Crystal record: Hf2Se3Te (P21/m)

The starting structure is that of HfSe2 (P-3m1), with 1/4 of the Se replaced by Te in one ordered arrangement.

The geometry is from PBE+D3(BJ) (GPAW, 450 eV cutoff) under symmetry constraints. Values from the machine-learned potential MACE-MPA-0+D3(BJ) follow a separate relaxation.

Computing times, on virtual CPUs of a shared server
Method | k-points | One run
PBE+D3(BJ) (GPAW) | 4×7×2 | 8.6 min on 2 CPUs
rSCAN (VASP) | 4×7×2 | not given
PBE0 (VASP) | 2×4×1 | not given
MACE-MPA-0+D3(BJ) | n/a | under 1 s on 1 CPU
One run is the wall time to compute the 12-atom cell from scratch, at fixed geometry with those k-points, plus any analysis of its bands, orbitals and charges, which differs between methods.

The crystal is monoclinic (P21/m). Its primitive cell in fractional coordinates:
a, b, c = 6.489, 3.758, 12.529 Å; α, β, γ = 90°, 90.13°, 90°
Se 0.585 0.25 0.3752
Se 0.9152 0.25 0.1271
Se 0.9189 0.25 0.6266
Se 0.0811 0.75 0.3734
Se 0.0848 0.75 0.8729
Se 0.415 0.75 0.6248
Te 0.5815 0.25 0.8541
Te 0.4185 0.75 0.1459
Hf 0.7588 0.75 0.0017
Hf 0.7504 0.75 0.5013
Hf 0.2412 0.25 0.9983
Hf 0.2496 0.25 0.4987

Method | Formation energy (eV/atom) | Volume per atom (Å³) | Bulk modulus (GPa)
PBE+D3(BJ) | −1.199 | 25.46 | n/a
MACE-MPA-0+D3(BJ) | −1.232 | 25.55 | 27

It has no band gap in PBE+D3(BJ).

At 0 K, MACE-MPA-0+D3(BJ) finds no imaginary vibration in a supercell of 48 atoms. In PBE+D3(BJ) another ordering, of space group Cm, lies 3 meV/atom lower.